Computed properties of ZnTiNiO4 (Imma)

This crystal was built from ZnFeNiO4 (Imma; itself made from GeFe2O4 by substitution) by replacing Fe by Ti.

Method
Structure relaxed by PBE in a DFT program. Also run on that structure: the hybrid HSE06. Relaxed separately: the machine-learned potential PET-OMat-S.

Computing times, on virtual CPUs of a shared Intel Xeon (Granite Rapids) server
Method | k-points | One run
PBE | 8×8×8 | 2.2 min on 6 CPUs
HSE06 | 4×4×4 | 1.8 min on 8 CPUs
PET-OMat-S | n/a | under 1 s on 1 CPU
One run is the wall time to compute the 14-atom cell from scratch, at fixed geometry with those k-points, plus any analysis of its bands, orbitals and charges, which differs between methods.

Bulk ZnTiNiO4 was computed with one antiparallel order, which can lower its symmetry. At its relaxed geometry under PBE, the parallel order ends within 15 meV per magnetic atom, so the true order is left open.

Structure
The crystal is orthorhombic (Imma). Its primitive cell in extended XYZ format, in Å:
14
Lattice="3.0043 4.2316 -2.9809 -3.0043 4.2316 2.9809 3.0043 -4.2316 2.9809" pbc="T T T"
O 0.101 1.953 2.981
O 0.101 2.279 0
O 1.502 4.235 -1.328
O 1.502 4.235 1.328
O 1.502 -0.003 4.309
O 1.502 -0.003 1.653
O 2.903 2.279 0
O 2.903 1.953 2.981
Ti 0 0 2.981
Ti 0 4.232 0
Ni 1.502 2.116 1.49
Ni 1.502 2.116 -1.49
Zn -1.502 3.095 2.981
Zn 4.507 1.136 0

Stability
At 0 K, PET-OMat-S finds it unstable, with imaginary vibration at the zone centre (down to 64i cm⁻¹).

Properties
Band gap (eV): PBE gives 0.55, HSE06 gives 2.58
Formation energy (eV/atom): PBE gives −1.897
Spin moment per atom (μB): PBE gives 0.29, HSE06 gives 0.29
Volume per atom (Å³): PBE gives 10.83, PET-OMat-S gives 10.93
Bulk modulus (GPa): PET-OMat-S gives 161
Harmonic-mean electron mass (m_e): PBE gives 1.024

In PBE the valence edge is mainly O p and Ni d; the conduction edge is mainly Ti d.